Relaxed structures: CdZn5SSe5

In CdZn5SSe5, every Zn atom was replaced by Mg or Hg. Each began in the structure of CdZn5SSe5, and the atoms and the lattice relaxed within its symmetry.

CdZn5SSe5 (P3m1), relaxed in PBEsol (GPAW):
{"group": "P3m1", "cell": {"a": 3.996, "c": 19.718}, "sites": [["Cd", "1b", "1/3", "2/3", 0.8298], ["S", "1a", 0, 0, 0.7823], ["Se", "1a", 0, 0, 0.128], ["Se", "1a", 0, 0, 0.4583], ["Se", "1b", "1/3", "2/3", 0.2932], ["Se", "1b", "1/3", "2/3", 0.6234], ["Se", "1b", "1/3", "2/3", 0.9628], ["Zn", "1a", 0, 0, 0.0041], ["Zn", "1a", 0, 0, 0.3344], ["Zn", "1a", 0, 0, 0.6648], ["Zn", "1b", "1/3", "2/3", 0.1693], ["Zn", "1b", "1/3", "2/3", 0.4996]]}

CdZn5SSe5 (P3m1), relaxed in CAM-B3LYP (VASP):
{"group": "P3m1", "cell": {"a": 4.038, "c": 19.991}, "sites": [["Cd", "1b", "1/3", "2/3", 0.8298], ["S", "1a", 0, 0, 0.7824], ["Se", "1a", 0, 0, 0.1279], ["Se", "1a", 0, 0, 0.4582], ["Se", "1b", "1/3", "2/3", 0.2931], ["Se", "1b", "1/3", "2/3", 0.6234], ["Se", "1b", "1/3", "2/3", 0.9627], ["Zn", "1a", 0, 0, 0.0042], ["Zn", "1a", 0, 0, 0.3345], ["Zn", "1a", 0, 0, 0.6648], ["Zn", "1b", "1/3", "2/3", 0.1694], ["Zn", "1b", "1/3", "2/3", 0.4997]]}

CdMg5SSe5 (P3m1), relaxed in r2SCAN (VASP):
{"group": "P3m1", "cell": {"a": 4.208, "c": 20.383}, "sites": [["Cd", "1b", "1/3", "2/3", 0.8283], ["Mg", "1a", 0, 0, 0.3338], ["Mg", "1a", 0, 0, 0.668], ["Mg", "1a", 0, 0, 0.9993], ["Mg", "1b", "1/3", "2/3", 0.1666], ["Mg", "1b", "1/3", "2/3", 0.501], ["S", "1a", 0, 0, 0.7882], ["Se", "1a", 0, 0, 0.1257], ["Se", "1a", 0, 0, 0.4601], ["Se", "1b", "1/3", "2/3", 0.2929], ["Se", "1b", "1/3", "2/3", 0.6272], ["Se", "1b", "1/3", "2/3", 0.959]]}

CdMg5SSe5 (P3m1), relaxed in HSE06 (VASP):
{"group": "P3m1", "cell": {"a": 4.212, "c": 20.401}, "sites": [["Cd", "1b", "1/3", "2/3", 0.8282], ["Mg", "1a", 0, 0, 0.3337], ["Mg", "1a", 0, 0, 0.6681], ["Mg", "1a", 0, 0, 0.9993], ["Mg", "1b", "1/3", "2/3", 0.1666], ["Mg", "1b", "1/3", "2/3", 0.5009], ["S", "1a", 0, 0, 0.7883], ["Se", "1a", 0, 0, 0.1257], ["Se", "1a", 0, 0, 0.4601], ["Se", "1b", "1/3", "2/3", 0.2929], ["Se", "1b", "1/3", "2/3", 0.6272], ["Se", "1b", "1/3", "2/3", 0.9589]]}

CdHg5SSe5 (P3m1), relaxed in SOGGA11 (VASP):
{"group": "P3m1", "cell": {"a": 4.47, "c": 22.056}, "sites": [["Cd", "1b", "1/3", "2/3", 0.828], ["Hg", "1a", 0, 0, 0.3344], ["Hg", "1a", 0, 0, 0.6726], ["Hg", "1a", 0, 0, 0.9966], ["Hg", "1b", "1/3", "2/3", 0.1654], ["Hg", "1b", "1/3", "2/3", 0.5033], ["S", "1a", 0, 0, 0.7933], ["Se", "1a", 0, 0, 0.1223], ["Se", "1a", 0, 0, 0.4602], ["Se", "1b", "1/3", "2/3", 0.2912], ["Se", "1b", "1/3", "2/3", 0.6292], ["Se", "1b", "1/3", "2/3", 0.9535]]}

CdHg5SSe5 (P3m1), relaxed in r2SCAN (VASP):
{"group": "P3m1", "cell": {"a": 4.342, "c": 21.31}, "sites": [["Cd", "1b", "1/3", "2/3", 0.8272], ["Hg", "1a", 0, 0, 0.3344], ["Hg", "1a", 0, 0, 0.6733], ["Hg", "1a", 0, 0, 0.9959], ["Hg", "1b", "1/3", "2/3", 0.165], ["Hg", "1b", "1/3", "2/3", 0.5037], ["S", "1a", 0, 0, 0.7945], ["Se", "1a", 0, 0, 0.1219], ["Se", "1a", 0, 0, 0.4604], ["Se", "1b", "1/3", "2/3", 0.2911], ["Se", "1b", "1/3", "2/3", 0.6297], ["Se", "1b", "1/3", "2/3", 0.9529]]}

CdHg5SSe5 (P3m1), relaxed in HSE06 (VASP):
{"group": "P3m1", "cell": {"a": 4.339, "c": 21.253}, "sites": [["Cd", "1b", "1/3", "2/3", 0.8272], ["Hg", "1a", 0, 0, 0.3341], ["Hg", "1a", 0, 0, 0.6724], ["Hg", "1a", 0, 0, 0.9961], ["Hg", "1b", "1/3", "2/3", 0.1651], ["Hg", "1b", "1/3", "2/3", 0.503], ["S", "1a", 0, 0, 0.7941], ["Se", "1a", 0, 0, 0.1225], ["Se", "1a", 0, 0, 0.4607], ["Se", "1b", "1/3", "2/3", 0.2916], ["Se", "1b", "1/3", "2/3", 0.6298], ["Se", "1b", "1/3", "2/3", 0.9535]]}

CdHg5SSe5 (P3m1), relaxed in CAM-B3LYP (VASP):
{"group": "P3m1", "cell": {"a": 4.334, "c": 21.337}, "sites": [["Cd", "1b", "1/3", "2/3", 0.8278], ["Hg", "1a", 0, 0, 0.3341], ["Hg", "1a", 0, 0, 0.6724], ["Hg", "1a", 0, 0, 0.9964], ["Hg", "1b", "1/3", "2/3", 0.1652], ["Hg", "1b", "1/3", "2/3", 0.503], ["S", "1a", 0, 0, 0.7938], ["Se", "1a", 0, 0, 0.1224], ["Se", "1a", 0, 0, 0.4605], ["Se", "1b", "1/3", "2/3", 0.2914], ["Se", "1b", "1/3", "2/3", 0.6294], ["Se", "1b", "1/3", "2/3", 0.9534]]}
